Trigonal CoRhH6 from first principles

CoRhH6 was derived from CoRhF6 (R-3) by replacing F by H.

How was it computed?
The geometry is from r2SCAN (VASP, 520 eV cutoff) under symmetry constraints. Single-point runs followed with the hybrid HSE06 (VASP) and optPBE-vdW (VASP). Values from PBEsol (Quantum ESPRESSO) follow a separate relaxation.

Computing times, on virtual CPUs of a shared Intel Xeon server
Method | k-points | One run
r2SCAN (VASP) | 10×10×10 | not given
r2SCAN (GPAW) | 10×10×10 | 2.6 min on 8 CPUs
PBEsol (Quantum ESPRESSO) | 10×10×10 | not given
optPBE-vdW (VASP) | 10×10×10 | not given
HSE06 (VASP) | 5×5×5 | not given
PBEsol+DMFT (w2dynamics) | 10×10×10 | not given
One run is the wall time to compute the 8-atom cell from scratch, at fixed geometry with those k-points, plus any analysis of its bands, orbitals and charges, which differs between methods. DMFT's k-points and times are for primitive cells, which can have fewer atoms, and one run covers its bands and all the iterations of its loop.

A machine-learned potential finds that this structure, once disturbed, distorts and gains at least 60 meV per atom. The properties listed below are for a state with no moment on Co. optPBE-vdW is a nonlocal van der Waals functional whose exchange was fitted to molecular dimers. optPBE-vdW typically makes a semiconductor's gap 1.0 eV too narrow.

Where are the atoms?
The crystal is trigonal (R-3). Its primitive cell in POSCAR format:
CoRhH6
1.0
2.0304 1.1723 3.4922
-2.0304 1.1723 3.4922
0 -2.3445 3.4922
H Co Rh
6 1 1
Direct
0.9346 0.2385 0.585
0.0654 0.7615 0.415
0.2385 0.585 0.9346
0.7615 0.415 0.0654
0.585 0.9346 0.2385
0.415 0.0654 0.7615
0 0 0
0.5 0.5 0.5

Co has 6 H at 1.57 Å.

What is known of its stability?
In r2SCAN it is unstable against its elements.

What does the calculation predict?
Band gap (eV): r2SCAN gives 0.48, HSE06 gives 0.89, PBEsol gives 0.00, optPBE-vdW gives 0.31
Formation energy (eV/atom): r2SCAN gives 0.194, PBEsol gives 0.124
Volume per atom (Å³): r2SCAN gives 6.23, PBEsol gives 5.79
Harmonic-mean hole mass (m_e): r2SCAN gives 0.58, optPBE-vdW gives 1.19

In r2SCAN the gap is nearly direct; the conduction edge is mainly Co d and Rh d. Dynamical mean-field theory (PBEsol+DMFT in w2dynamics; U = 8.1 eV and J = 0.88 eV on Co d; U = 4.5 eV and J = 0.67 eV on Rh d) describes the paramagnet at 600 K. Such results depend on U and J. The paramagnet is a Fermi liquid. It has a mass enhancement of 1.2 and no large unscreened d moment.